Crystal record: AgCuSn3 (P3m1)

This crystal was derived from AgCuAl3 (P3m1; itself made from Cu2Al3 by substitution) by replacing Al by Sn.

We optimised the atoms and lattice with plane-wave PBEsol, keeping the symmetry. For comparison we relaxed it with the machine-learned potential SevenNet-l3i5.

Computing times, on virtual CPUs of a shared Intel Xeon (Granite Rapids) server
Method | k-points | One run
PBEsol | 11×11×8 | 2.8 min on 1 CPU
r2SCAN | 11×11×8 | 2.1 min on 1 CPU
SevenNet-l3i5 | n/a | under 1 s on 1 CPU
One run is the wall time to compute the 5-atom cell from scratch, at fixed geometry with those k-points, plus any analysis of its bands, orbitals and charges, which differs between methods.

The cell's proportions changed by 23% as it relaxed. A machine-learned potential finds that this structure, once disturbed, distorts and gains at least 23 meV per atom. PBEsol: This metal's shear constants change too much with the k-mesh or smearing to give. The plasma energy is the unscreened one, from the bands' slopes on the Fermi surface, which was sampled on a fine grid of its own, and not on the k-mesh. It is not the plasmon's energy, which is shifted by transitions between bands. Among metals that have been measured, Drude fits to optical data mostly come within 10% of such values for simple and noble metals. They are up to about 40% lower for transition metals and their compounds, and lower still for strongly correlated ones. The mean over directions is a root mean square. The product ρλ of resistivity and mean free path follows from the Fermi surface alone, which was sampled on a fine grid of its own, and not on the k-mesh. It assumes one mean free path λ for all electrons, and gives neither ρ nor λ by itself. The smaller it is, the less resistivity a thin film's or wire's surfaces add. As a guide to real films it is rough: among metals that have been measured, fits to resistivity against thickness match it for some, and are larger for most, at times tenfold. The mean over directions is a harmonic one.

Trigonal, P3m1 (No. 156), with a = 4.392 Å, c = 6.654 Å
Sn 1a (0, 0, 0.018), 1b (1/3, 2/3, 0.338), 1c (2/3, 1/3, 0.629)
Cu 1c (2/3, 1/3, 0.209)
Ag 1b (1/3, 2/3, 0.807)

Formation energy (eV/atom): PBEsol gives 0.063, SevenNet-l3i5 gives 0.080
Volume per atom (Å³): PBEsol gives 22.23, SevenNet-l3i5 gives 23.45
Drude plasma energy (mean over directions), in eV: PBEsol gives 8.00
Resistivity times mean free path, ρλ (mean over directions), in 10⁻¹⁶ Ω m²: PBEsol gives 9.1

It has no band gap in PBEsol.

At 0 K, SevenNet-l3i5 finds a vibration that is very soft or unstable. In PBEsol it is unstable against its elements.